Relaxed structures: CaSc2O4

Shear strain was applied to CaSc2O4 between [100] and [010]. The strain is the decrease of the right angle between them, in hundredths of a radian. Only the atoms relaxed in the strained cells.

CaSc2O4 (Pnma), +1.8% shear strain between [100] and [010], relaxed in r2SCAN (VASP):
{"group": "P2_1/c", "cell": {"a": 3.147, "b": 11.131, "c": 9.465, "beta": 91.03}, "sites": [["Ca", "4e", 0.2494, 0.153, 0.7557], ["O", "4e", 0.2454, 0.5756, 0.9199], ["O", "4e", 0.2499, 0.216, 0.0221], ["O", "4e", 0.2519, 0.672, 0.2077], ["O", "4e", 0.2538, 0.524, 0.6235], ["Sc", "4e", 0.2478, 0.6069, 0.4196], ["Sc", "4e", 0.2513, 0.1124, 0.43]]}

CaSc2O4 (Pnma), +1.8% shear strain between [100] and [010], relaxed in PBEsol (Quantum ESPRESSO):
{"group": "P2_1/c", "cell": {"a": 3.124, "b": 11.04, "c": 9.373, "beta": 91.03}, "sites": [["Ca", "4e", 0.2495, 0.1528, 0.7554], ["O", "4e", 0.2452, 0.5762, 0.9205], ["O", "4e", 0.25, 0.216, 0.021], ["O", "4e", 0.2519, 0.6728, 0.2082], ["O", "4e", 0.2539, 0.5237, 0.6245], ["Sc", "4e", 0.2475, 0.6073, 0.4204], ["Sc", "4e", 0.2515, 0.1119, 0.4286]]}

CaSc2O4 (Pnma), +3.6% shear strain between [100] and [010], relaxed in r2SCAN (VASP):
{"group": "P2_1/c", "cell": {"a": 3.148, "b": 11.131, "c": 9.466, "beta": 92.06}, "sites": [["Ca", "4e", 0.2487, 0.1533, 0.7559], ["O", "4e", 0.2407, 0.5755, 0.9199], ["O", "4e", 0.2499, 0.216, 0.022], ["O", "4e", 0.2539, 0.672, 0.2077], ["O", "4e", 0.2577, 0.524, 0.6235], ["Sc", "4e", 0.2455, 0.6068, 0.4196], ["Sc", "4e", 0.2525, 0.1124, 0.4301]]}

CaSc2O4 (Pnma), +3.6% shear strain between [100] and [010], relaxed in PBEsol (Quantum ESPRESSO):
{"group": "P2_1/c", "cell": {"a": 3.124, "b": 11.04, "c": 9.374, "beta": 92.06}, "sites": [["Ca", "4e", 0.2489, 0.1531, 0.7556], ["O", "4e", 0.2404, 0.5761, 0.9205], ["O", "4e", 0.25, 0.216, 0.021], ["O", "4e", 0.2539, 0.6728, 0.2083], ["O", "4e", 0.2578, 0.5237, 0.6245], ["Sc", "4e", 0.2451, 0.6072, 0.4203], ["Sc", "4e", 0.2528, 0.1119, 0.4287]]}

CaSc2O4 (Pnma), +5.4% shear strain between [100] and [010], relaxed in r2SCAN (VASP):
{"group": "P2_1/c", "cell": {"a": 3.148, "b": 11.131, "c": 9.468, "beta": 93.09}, "sites": [["Ca", "4e", 0.2479, 0.1537, 0.7563], ["O", "4e", 0.2358, 0.5754, 0.9199], ["O", "4e", 0.2499, 0.216, 0.022], ["O", "4e", 0.2558, 0.672, 0.2078], ["O", "4e", 0.2617, 0.524, 0.6234], ["Sc", "4e", 0.2431, 0.6067, 0.4194], ["Sc", "4e", 0.2535, 0.1124, 0.4303]]}

CaSc2O4 (Pnma), +5.4% shear strain between [100] and [010], relaxed in PBEsol (Quantum ESPRESSO):
{"group": "P2_1/c", "cell": {"a": 3.125, "b": 11.04, "c": 9.376, "beta": 93.09}, "sites": [["Ca", "4e", 0.2481, 0.1535, 0.7559], ["O", "4e", 0.2355, 0.576, 0.9205], ["O", "4e", 0.25, 0.216, 0.0209], ["O", "4e", 0.2559, 0.6728, 0.2083], ["O", "4e", 0.2618, 0.5237, 0.6244], ["Sc", "4e", 0.2427, 0.6071, 0.4202], ["Sc", "4e", 0.2541, 0.1119, 0.4289]]}
